Relaxed structures: Zr2N2O

One point defect at a time was put into Zr2N2O: N interstitial; Zr interstitial. The perfect cell has 25 atoms. Its lattice was held, and the atoms relaxed.

A neutral N interstitial in Zr2N2O (I4/mmm), 25-atom cell, spin-polarized, relaxed in r2SCAN:
26
Lattice="-6.0195 -5.5259 -2.0065 -6.0195 5.5259 -2.0065 2.0065 5.5259 -6.0194" pbc="T T T"
O -8.363 5.524 -9.403
Zr -7.992 3.621 -9.271
N -5.947 6.993 -8.663
Zr -5.943 2.003 -7.252
Zr -2.004 1.927 -7.227
N -7.95 2.844 -7.233
N -3.966 2.821 -7.22
N -3.926 8.318 -7.235
Zr -7.95 3.586 -5.263
O -3.918 5.555 -5.257
N -9.943 2.715 -5.217
N -5.96 2.754 -5.221
N -1.94 2.841 -5.206
Zr -3.937 3.599 -5.228
Zr 0.08 3.593 -5.152
O 0.039 5.554 -5.237
Zr -3.919 7.506 -5.24
O -5.536 -0.03 -3.39
N -7.938 -2.685 -3.228
Zr -5.897 -1.933 -3.23
O -1.909 0.016 -3.184
Zr -5.876 1.907 -3.237
Zr -1.936 1.994 -3.204
N -7.951 2.73 -3.228
N -3.914 2.784 -3.216
N 0.095 2.791 -3.219

A neutral N interstitial in Zr2N2O (I4/mmm), 25-atom cell, spin-polarized, relaxed in PBEsol:
26
Lattice="-5.9857 -5.5041 -1.9952 -5.9857 5.5041 -1.9952 1.9952 5.5041 -5.9856" pbc="T T T"
O -8.267 5.505 -9.36
Zr -7.937 3.6 -9.221
N -5.914 7.018 -8.542
Zr -1.989 1.926 -7.187
Zr -5.911 1.987 -7.211
N -7.902 2.826 -7.195
N -3.942 2.803 -7.18
N -3.9 8.301 -7.193
N -9.889 2.707 -5.192
N -5.925 2.738 -5.193
N -1.935 2.84 -5.176
Zr -7.905 3.569 -5.234
Zr -3.92 3.583 -5.202
O -3.899 5.534 -5.231
O 0.043 5.526 -5.211
Zr -3.893 7.479 -5.212
Zr 0.079 3.567 -5.122
O -5.548 -0.031 -3.373
N -7.892 -2.69 -3.211
Zr -5.87 -1.935 -3.213
O -1.904 0.015 -3.181
Zr -5.847 1.904 -3.219
Zr -1.926 1.984 -3.193
N -7.907 2.719 -3.224
N -3.895 2.767 -3.198
N 0.092 2.773 -3.2

A neutral Zr interstitial in Zr2N2O (I4/mmm), 25-atom cell, spin-polarized, relaxed in r2SCAN:
{"group": "I4/m", "cell": {"a": 8.973, "c": 11.052}, "sites": [["N", "4d", 0, 0.5, 0.25], ["N", "16i", 0.1045, 0.7968, 0.2347], ["O", "2a", 0, 0, 0], ["O", "8h", 0.0723, 0.2387, 0.5], ["Zr", "2b", 0, 0, 0.5], ["Zr", "4e", 0, 0, 0.1755], ["Zr", "16i", 0.0936, 0.2908, 0.3179]]}
